Relaxed structures: Ba3FeSn2O9

Hydrostatic pressure was applied to Ba3FeSn2O9. The atoms and the lattice relaxed at each pressure.

Ba3FeSn2O9 (P-3m1), spin-polarized, relaxed in MS1 (VASP):
{"group": "P-3m1", "cell": {"a": 5.782, "c": 7.091}, "sites": [["Ba", "1a", 0, 0, 0], ["Ba", "2d", "1/3", "2/3", 0.3389], ["Fe", "1b", 0, 0, 0.5], ["O", "3e", 0, 0.5, 0], ["O", "6i", 0.162, 0.3241, 0.6601], ["Sn", "2d", "1/3", "2/3", 0.8297]]}

Ba3FeSn2O9 (P-3m1), spin-polarized, relaxed in AM05 (SIESTA):
{"group": "P-3m1", "cell": {"a": 5.775, "c": 7.081}, "sites": [["Ba", "1a", 0, 0, 0], ["Ba", "2d", "1/3", "2/3", 0.3367], ["Fe", "1b", 0, 0, 0.5], ["O", "3e", 0, 0.5, 0], ["O", "6i", 0.1602, 0.3203, 0.6578], ["Sn", "2d", "1/3", "2/3", 0.8266]]}

Ba3FeSn2O9 (P-3m1), at 2.5 GPa, spin-polarized, relaxed in r2SCAN (VASP):
{"group": "P-3m1", "cell": {"a": 5.731, "c": 7.031}, "sites": [["Ba", "1a", 0, 0, 0], ["Ba", "2d", "1/3", "2/3", 0.3383], ["Fe", "1b", 0, 0, 0.5], ["O", "3e", 0, 0.5, 0], ["O", "6i", 0.1619, 0.3239, 0.66], ["Sn", "2d", "1/3", "2/3", 0.8291]]}

Ba3FeSn2O9 (P-3m1), at 2.5 GPa, spin-polarized, relaxed in PBEsol (Quantum ESPRESSO):
{"group": "P-3m1", "cell": {"a": 5.711, "c": 7.004}, "sites": [["Ba", "1a", 0, 0, 0], ["Ba", "2d", "1/3", "2/3", 0.3376], ["Fe", "1b", 0, 0, 0.5], ["O", "3e", 0, 0.5, 0], ["O", "6i", 0.1609, 0.3218, 0.6588], ["Sn", "2d", "1/3", "2/3", 0.8278]]}

Ba3FeSn2O9 (P-3m1), at 2.5 GPa, spin-polarized, relaxed in MS1 (VASP):
{"group": "P-3m1", "cell": {"a": 5.751, "c": 7.052}, "sites": [["Ba", "1a", 0, 0, 0], ["Ba", "2d", "1/3", "2/3", 0.3387], ["Fe", "1b", 0, 0, 0.5], ["O", "3e", 0, 0.5, 0], ["O", "6i", 0.1619, 0.3238, 0.66], ["Sn", "2d", "1/3", "2/3", 0.8295]]}

Ba3FeSn2O9 (P-3m1), at 2.5 GPa, spin-polarized, relaxed in AM05 (SIESTA):
{"group": "P-3m1", "cell": {"a": 5.743, "c": 7.04}, "sites": [["Ba", "1a", 0, 0, 0], ["Ba", "2d", "1/3", "2/3", 0.3364], ["Fe", "1b", 0, 0, 0.5], ["O", "3e", 0, 0.5, 0], ["O", "6i", 0.1601, 0.3201, 0.6577], ["Sn", "2d", "1/3", "2/3", 0.8264]]}

Ba3FeSn2O9 (P-3m1), at 5 GPa, spin-polarized, relaxed in r2SCAN (VASP):
{"group": "P-3m1", "cell": {"a": 5.703, "c": 6.996}, "sites": [["Ba", "1a", 0, 0, 0], ["Ba", "2d", "1/3", "2/3", 0.338], ["Fe", "1b", 0, 0, 0.5], ["O", "3e", 0, 0.5, 0], ["O", "6i", 0.1618, 0.3236, 0.6599], ["Sn", "2d", "1/3", "2/3", 0.8288]]}

Ba3FeSn2O9 (P-3m1), at 5 GPa, spin-polarized, relaxed in PBEsol (Quantum ESPRESSO):
{"group": "P-3m1", "cell": {"a": 5.684, "c": 6.97}, "sites": [["Ba", "1a", 0, 0, 0], ["Ba", "2d", "1/3", "2/3", 0.3373], ["Fe", "1b", 0, 0, 0.5], ["O", "3e", 0, 0.5, 0], ["O", "6i", 0.1608, 0.3216, 0.6587], ["Sn", "2d", "1/3", "2/3", 0.8275]]}

Ba3FeSn2O9 (P-3m1), at 5 GPa, spin-polarized, relaxed in MS1 (VASP):
{"group": "P-3m1", "cell": {"a": 5.722, "c": 7.016}, "sites": [["Ba", "1a", 0, 0, 0], ["Ba", "2d", "1/3", "2/3", 0.3384], ["Fe", "1b", 0, 0, 0.5], ["O", "3e", 0, 0.5, 0], ["O", "6i", 0.1618, 0.3235, 0.66], ["Sn", "2d", "1/3", "2/3", 0.8293]]}

Ba3FeSn2O9 (P-3m1), at 5 GPa, spin-polarized, relaxed in AM05 (SIESTA):
{"group": "P-3m1", "cell": {"a": 5.713, "c": 7.005}, "sites": [["Ba", "1a", 0, 0, 0], ["Ba", "2d", "1/3", "2/3", 0.3362], ["Fe", "1b", 0, 0, 0.5], ["O", "3e", 0, 0.5, 0], ["O", "6i", 0.16, 0.3199, 0.6577], ["Sn", "2d", "1/3", "2/3", 0.8261]]}

Ba3FeSn2O9 (P-3m1), at 10 GPa, spin-polarized, relaxed in r2SCAN (VASP):
{"group": "P-3m1", "cell": {"a": 5.654, "c": 6.934}, "sites": [["Ba", "1a", 0, 0, 0], ["Ba", "2d", "1/3", "2/3", 0.3375], ["Fe", "1b", 0, 0, 0.5], ["O", "3e", 0, 0.5, 0], ["O", "6i", 0.1615, 0.323, 0.6597], ["Sn", "2d", "1/3", "2/3", 0.8282]]}

Ba3FeSn2O9 (P-3m1), at 10 GPa, spin-polarized, relaxed in PBEsol (Quantum ESPRESSO):
{"group": "P-3m1", "cell": {"a": 5.634, "c": 6.908}, "sites": [["Ba", "1a", 0, 0, 0], ["Ba", "2d", "1/3", "2/3", 0.3369], ["Fe", "1b", 0, 0, 0.5], ["O", "3e", 0, 0.5, 0], ["O", "6i", 0.1606, 0.3212, 0.6587], ["Sn", "2d", "1/3", "2/3", 0.827]]}

Ba3FeSn2O9 (P-3m1), at 10 GPa, spin-polarized, relaxed in AM05 (SIESTA):
{"group": "P-3m1", "cell": {"a": 5.661, "c": 6.94}, "sites": [["Ba", "1a", 0, 0, 0], ["Ba", "2d", "1/3", "2/3", 0.3359], ["Fe", "1b", 0, 0, 0.5], ["O", "3e", 0, 0.5, 0], ["O", "6i", 0.1598, 0.3195, 0.6576], ["Sn", "2d", "1/3", "2/3", 0.8257]]}
